Tetragonal Ta2V2Ni2B from first principles

The starting structure is that of Ti2Ta2Ni2C (I-4m2), with Ti replaced by V, and C replaced by B.

VASP relaxed the atoms and the lattice in PBE, with PBE PAW potentials (B, V_pv, Ni_pv, Ta_pv), a 520 eV cutoff, Gaussian smearing of 0.1 eV and 5×5×5 k-points along the computed cell's own vectors. The spins are collinear and spin–orbit coupling is left out, so no moment has an orbital part. An atom's moment is the part within a sphere round it, so the atoms' moments needn't add up to the cell's.

Computing times, on virtual CPUs of a shared server
Method | k-points | Work | Runs | Total CPU time
PBE (VASP) | 5×5×5 | 1 cell of 28 atoms, relaxed | 4 | 12 h
A total includes any relaxation, mostly from another method's geometry, and further runs for band edges, spin states, other properties or references, whose cells and meshes can differ.

The PBE formation energy is against the pure elements, each relaxed by the same method, and has no fitted corrections. In a test on known compounds, such values lay typically 0.05 eV per atom from measured enthalpies, and over 0.18 in one case of ten. It doesn't show whether the crystal is stable against other compounds.

The crystal is tetragonal (I-4m2). Its 28-atom cell in POSCAR format:
Ta2V2Ni2B
1.0
-4.0484 4.0484 5.6567
4.0484 -4.0484 5.6567
4.0484 4.0484 -5.6567
B V Ni Ta
4 8 8 8
Direct
0.6154 0.8621 0.2467
0.6313 0.3846 0.2467
0.1379 0.3846 0.7533
0.6154 0.3687 0.7533
0.1232 0.3735 0.2503
0.127 0.8768 0.2503
0.6265 0.8768 0.7497
0.1232 0.873 0.7497
0.6928 0.6928 0.3857
0.3072 0.3072 0.6143
0.3072 0.6928 0
0.6928 0.3072 0
0.9204 0.763 0.8426
0.9222 0.0796 0.8426
0.237 0.0796 0.1574
0.9204 0.0778 0.1574
0.329 0.9883 0.6593
0.3303 0.671 0.6593
0.0117 0.671 0.3407
0.329 0.6697 0.3407
0.3089 0.3089 0
0.6911 0.6911 0
0.5582 0.0582 0.1163
0.9418 0.4418 0.8837
0.9418 0.0582 0.5
0.5582 0.4418 0.5
0.9483 0.4483 0.5
0.5517 0.0517 0.5

Spin moments in μB, in the same order of atoms:
PBE: 0.00 0.00 0.00 0.00 −0.01 −0.01 −0.01 −0.01 0.24 0.24 0.24 0.24 0.04 0.04 0.04 0.04 0.04 0.04 0.04 0.04 0.00 0.00 0.01 0.01 0.01 0.01 0.01 0.01

Property | Method and value
Net spin moment of the 28-atom cell | PBE gives 1.52 μB
Formation energy | PBE gives −0.246 eV/atom
Volume | PBE gives 13.24 Å³ per atom

In PBE the state given has parallel spins, and no gap or one of under 0.1 eV. Its spins started with sizes of 2.5 μB on V and 1.5 μB on Ni. The crystal was relaxed from a start with parallel spins. No other order was tried, so the true one is left open. The relaxation kept the symmetry of the atoms and their starting spins. Any distortions of under 0.02 Å were then averaged out.